Relaxed structures: Cs2HgBr

In Cs2HgBr, every Br atom was replaced by Cl or I. Each began in the structure of Cs2HgBr, and the atoms and the lattice relaxed within its symmetry.

Cs2HgBr (Cmcm), relaxed in r2SCAN (our DFT code):
{"group": "Cmcm", "cell": {"a": 5.215, "b": 29.942, "c": 5.238}, "sites": [["Br", "4c", 0, 0.1921, 0.75], ["Cs", "4c", 0, 0.0696, 0.75], ["Cs", "4c", 0, 0.3128, 0.75], ["Hg", "4c", 0, 0.4755, 0.75]]}

Cs2HgBr (Cmcm), relaxed in PBEsol (our DFT code):
{"group": "Cmcm", "cell": {"a": 5.111, "b": 29.521, "c": 5.156}, "sites": [["Br", "4c", 0, 0.192, 0.75], ["Cs", "4c", 0, 0.0696, 0.75], ["Cs", "4c", 0, 0.3123, 0.75], ["Hg", "4c", 0, 0.476, 0.75]]}

Cs2HgBr (Cmcm), relaxed in BEEF-vdW (VASP):
{"group": "Cmcm", "cell": {"a": 5.329, "b": 30.833, "c": 5.454}, "sites": [["Br", "4c", 0, 0.1917, 0.75], ["Cs", "4c", 0, 0.0704, 0.75], ["Cs", "4c", 0, 0.3111, 0.75], ["Hg", "4c", 0, 0.4704, 0.75]]}

Cs2HgBr (Cmcm), relaxed in r2SCAN+SOC (our DFT code):
{"group": "Cmcm", "cell": {"a": 5.231, "b": 29.769, "c": 5.182}, "sites": [["Br", "4c", 0, 0.1923, 0.25], ["Cs", "4c", 0, 0.0694, 0.25], ["Cs", "4c", 0, 0.3136, 0.25], ["Hg", "4c", 0, 0.4758, 0.25]]}

Cs2HgBr (Cmcm), relaxed in HISS (our DFT code):
{"group": "Cmcm", "cell": {"a": 5.231, "b": 30.322, "c": 5.248}, "sites": [["Br", "4c", 0, 0.1922, 0.75], ["Cs", "4c", 0, 0.0708, 0.75], ["Cs", "4c", 0, 0.3109, 0.75], ["Hg", "4c", 0, 0.4758, 0.75]]}

Cs2HgBr (Cmcm), relaxed in HSE06 (our DFT code):
{"group": "Cmcm", "cell": {"a": 5.255, "b": 30.526, "c": 5.291}, "sites": [["Br", "4c", 0, 0.192, 0.75], ["Cs", "4c", 0, 0.0705, 0.75], ["Cs", "4c", 0, 0.3106, 0.75], ["Hg", "4c", 0, 0.4744, 0.75]]}

Cs2HgBr (Cmcm), relaxed in LDA (CP2K):
{"group": "Cmcm", "cell": {"a": 5.016, "b": 28.67, "c": 5.049}, "sites": [["Br", "4c", 0, 0.1928, 0.75], ["Cs", "4c", 0, 0.0698, 0.75], ["Cs", "4c", 0, 0.3142, 0.75], ["Hg", "4c", 0, 0.4749, 0.75]]}

Cs2HgCl (Cmcm), relaxed in PBEsol (our DFT code):
{"group": "Cmcm", "cell": {"a": 4.936, "b": 29.097, "c": 5.037}, "sites": [["Cl", "4c", 0, 0.1935, 0.75], ["Cs", "4c", 0, 0.0741, 0.75], ["Cs", "4c", 0, 0.3097, 0.75], ["Hg", "4c", 0, 0.4744, 0.75]]}

Cs2HgCl (Cmcm), relaxed in BEEF-vdW (VASP):
{"group": "Cmcm", "cell": {"a": 5.164, "b": 30.32, "c": 5.324}, "sites": [["Cl", "4c", 0, 0.1934, 0.75], ["Cs", "4c", 0, 0.0749, 0.75], ["Cs", "4c", 0, 0.3086, 0.75], ["Hg", "4c", 0, 0.4698, 0.75]]}

Cs2HgCl (Cmcm), relaxed in r2SCAN+SOC (our DFT code):
{"group": "Cmcm", "cell": {"a": 5.046, "b": 29.353, "c": 5.065}, "sites": [["Cl", "4c", 0, 0.1936, 0.75], ["Cs", "4c", 0, 0.0738, 0.75], ["Cs", "4c", 0, 0.3109, 0.75], ["Hg", "4c", 0, 0.4744, 0.75]]}

Cs2HgCl (Cmcm), relaxed in HSE06 (our DFT code):
{"group": "Cmcm", "cell": {"a": 5.092, "b": 29.876, "c": 5.185}, "sites": [["Cl", "4c", 0, 0.1936, 0.75], ["Cs", "4c", 0, 0.0745, 0.75], ["Cs", "4c", 0, 0.3087, 0.75], ["Hg", "4c", 0, 0.473, 0.75]]}

Cs2HgI (Cmcm), relaxed in PBEsol (our DFT code):
{"group": "Cmcm", "cell": {"a": 5.382, "b": 30.168, "c": 5.29}, "sites": [["Cs", "4c", 0, 0.0646, 0.25], ["Cs", "4c", 0, 0.317, 0.25], ["Hg", "4c", 0, 0.4776, 0.25], ["I", "4c", 0, 0.1913, 0.25]]}

Cs2HgI (Cmcm), relaxed in BEEF-vdW (VASP):
{"group": "Cmcm", "cell": {"a": 5.557, "b": 31.502, "c": 5.666}, "sites": [["Cs", "4c", 0, 0.0648, 0.75], ["Cs", "4c", 0, 0.3158, 0.75], ["Hg", "4c", 0, 0.4711, 0.75], ["I", "4c", 0, 0.1904, 0.75]]}

Cs2HgI (Cmcm), relaxed in r2SCAN+SOC (our DFT code):
{"group": "Cmcm", "cell": {"a": 5.515, "b": 30.368, "c": 5.336}, "sites": [["Cs", "4c", 0, 0.064, 0.25], ["Cs", "4c", 0, 0.3187, 0.25], ["Hg", "4c", 0, 0.4773, 0.25], ["I", "4c", 0, 0.1913, 0.25]]}

Cs2HgI (Cmcm), relaxed in HISS (our DFT code):
{"group": "Cmcm", "cell": {"a": 5.543, "b": 31.316, "c": 5.375}, "sites": [["Cs", "4c", 0, 0.0658, 0.25], ["Cs", "4c", 0, 0.314, 0.25], ["Hg", "4c", 0, 0.4795, 0.25], ["I", "4c", 0, 0.1909, 0.25]]}

Cs2HgI (Cmcm), relaxed in HSE06 (our DFT code):
{"group": "Cmcm", "cell": {"a": 5.525, "b": 31.468, "c": 5.45}, "sites": [["Cs", "4c", 0, 0.0653, 0.25], ["Cs", "4c", 0, 0.314, 0.25], ["Hg", "4c", 0, 0.4772, 0.25], ["I", "4c", 0, 0.1905, 0.25]]}

Cs2HgI (Cmcm), relaxed in LDA (CP2K):
{"group": "Cmcm", "cell": {"a": 5.282, "b": 29.087, "c": 5.18}, "sites": [["Cs", "4c", 0, 0.0649, 0.25], ["Cs", "4c", 0, 0.3202, 0.25], ["Hg", "4c", 0, 0.4765, 0.25], ["I", "4c", 0, 0.193, 0.25]]}

Cs2HgI (Cmcm), held on the lattice of Cs2HgBr, relaxed in r2SCAN (our DFT code):
{"group": "Cmcm", "cell": {"a": 5.216, "b": 29.932, "c": 5.238}, "sites": [["Cs", "4c", 0, 0.0669, 0.75], ["Cs", "4c", 0, 0.3223, 0.75], ["Hg", "4c", 0, 0.4754, 0.75], ["I", "4c", 0, 0.1947, 0.75]]}

Cs2HgI (Cmcm), held on the lattice of Cs2HgBr, relaxed in PBEsol (our DFT code):
{"group": "Cmcm", "cell": {"a": 5.11, "b": 29.525, "c": 5.157}, "sites": [["Cs", "4c", 0, 0.0672, 0.75], ["Cs", "4c", 0, 0.3218, 0.75], ["Hg", "4c", 0, 0.4759, 0.75], ["I", "4c", 0, 0.195, 0.75]]}

Cs2HgI (Cmcm), held on the lattice of Cs2HgBr, relaxed in BEEF-vdW (VASP):
{"group": "Cmcm", "cell": {"a": 5.329, "b": 30.827, "c": 5.454}, "sites": [["Cs", "4c", 0, 0.0662, 0.75], ["Cs", "4c", 0, 0.3192, 0.75], ["Hg", "4c", 0, 0.4696, 0.75], ["I", "4c", 0, 0.1923, 0.75]]}

Cs2HgI (Cmcm), held on the lattice of Cs2HgBr, relaxed in r2SCAN+SOC (our DFT code):
{"group": "Cmcm", "cell": {"a": 5.232, "b": 29.768, "c": 5.182}, "sites": [["Cs", "4c", 0, 0.0669, 0.25], ["Cs", "4c", 0, 0.3234, 0.25], ["Hg", "4c", 0, 0.4757, 0.25], ["I", "4c", 0, 0.1951, 0.25]]}

Cs2HgI (Cmcm), held on the lattice of Cs2HgBr, relaxed in HSE06 (our DFT code):
{"group": "Cmcm", "cell": {"a": 5.253, "b": 30.511, "c": 5.293}, "sites": [["Cs", "4c", 0, 0.067, 0.75], ["Cs", "4c", 0, 0.3185, 0.75], ["Hg", "4c", 0, 0.474, 0.75], ["I", "4c", 0, 0.1927, 0.75]]}
